Trigonal Nb6Pt7 from first principles

Nb6Pt7 was built from Nb6Ni7 (R-3m) by replacing Ni by Pt.

How was it computed?
Structure relaxed by r2SCAN in our DFT code. Also run on that structure: the hybrid HSE06 (our DFT code) and vdW-DF2 (VASP). Relaxed separately: the machine-learned potential PET-OMat-S.

Computing times, on virtual CPUs of a shared AMD EPYC server
Method | k-points | One run
r2SCAN (our DFT code) | 8×8×8 | 2.3 min on 1 CPU
vdW-DF2 (VASP) | 8×8×8 | not given
r2SCAN+rVV10 (our DFT code) | 8×8×8 | 45 s on 2 CPUs
HSE06 (our DFT code) | 8×8×8 | 71 s on 16 CPUs
PET-OMat-S | n/a | under 1 s on 1 CPU
One run is the wall time to compute the 13-atom cell from scratch, at fixed geometry with those k-points, plus any analysis of its bands, orbitals and charges, which differs between methods.

HSE06 tends to make a metal's bands too wide and its moments too large, so a GGA is often nearer to measurement. vdW-DF2 is the second nonlocal van der Waals functional, made for molecules. The density of states is a broadened average over interpolated bands, and can be 20% or more from the value at the Fermi level itself.

Where are the atoms?
The crystal is trigonal (R-3m). Its primitive cell in extended XYZ format, in Å:
13
Lattice="-5.218 0 0 2.609 -4.5189 0 2.609 1.5063 9.1828" pbc="T T T"
Pt 0 0 0
Pt -1.301 0.751 6.963
Pt 1.301 -3.764 2.22
Pt 0 -1.502 6.963
Pt 0 -1.511 2.22
Pt 1.301 0.751 6.963
Pt -1.301 -3.764 2.22
Nb 0 0 4.61
Nb 0 -3.013 4.573
Nb -2.609 -1.506 0.383
Nb 2.609 -1.506 8.799
Nb -2.609 -1.506 3.313
Nb 2.609 -1.506 5.87

What is known of its stability?
At 0 K, PET-OMat-S finds no imaginary vibration in a supercell of 52 atoms.

What does the calculation predict?
Property | Method and value
Formation energy (eV/atom) | r2SCAN gives −0.502, PET-OMat-S gives −0.469
Volume per atom (Å³) | r2SCAN gives 16.66, PET-OMat-S gives 16.99
Bulk modulus (GPa) | PET-OMat-S gives 217
Density of states within 0.4 eV of E_F (states/eV per atom) | r2SCAN gives 0.82, HSE06 gives 0.68, vdW-DF2 gives 0.90

It has no band gap in r2SCAN, and the states at the Fermi level are mainly Nb d and Pt d. It has none in HSE06 either.